Crystal record: WNbS3Se (Pm)

This crystal was built from WMoS3Se (Pm; itself made from WS2 by substitution) by replacing Mo by Nb.

Method
Structure relaxed by PBE+D3(BJ) in the program VASP.

Computing times, on virtual CPUs of a shared server
Method | k-points | One run
PBE+D3(BJ) (VASP) | 6×11×3 | 5.9 min on 2 CPUs
One run is the wall time to compute the 12-atom cell from scratch, at fixed geometry with those k-points, plus any analysis of its bands, orbitals and charges, which differs between methods.

The density of states is a broadened average over interpolated bands, and can be 20% or more from the value at the Fermi level itself. The orbitals' densities at the program's own Fermi level add up to more than the PBE+D3(BJ) density of states. Two such values in three are over 10% too low, and some by half. The formation energy's elemental references include the S8 molecule.

Structure
The crystal is monoclinic (Pm). Its primitive cell in POSCAR format:
WNbS3Se
1.0
5.6469 0 -0.0048
0 3.2614 0
-0.0103 0 12.1644
S Se Nb W
6 2 2 2
Direct
0.1715 0.5 0.6233
0.173 0.5 0.8756
0.8377 0.5 0.3788
0.6614 0 0.6206
0.329 0 0.1271
0.6617 0 0.8777
0.8359 0.5 0.1059
0.3299 0 0.3909
0.8295 0.5 0.7492
0.6743 0 0.2509
0.1595 0.5 0.2508
0.3365 0 0.7492

Properties
Property | PBE+D3(BJ)
Formation energy (eV/atom) | −0.961
Volume per atom (Å³) | 18.67
Density of states within 0.4 eV of E_F (states/eV per atom) | 0.44

It has no band gap in PBE+D3(BJ), and the states at the Fermi level are mainly Nb d and W d. The tight-binding model GFN1-xTB has no result, as it relaxes the crystal to another structure.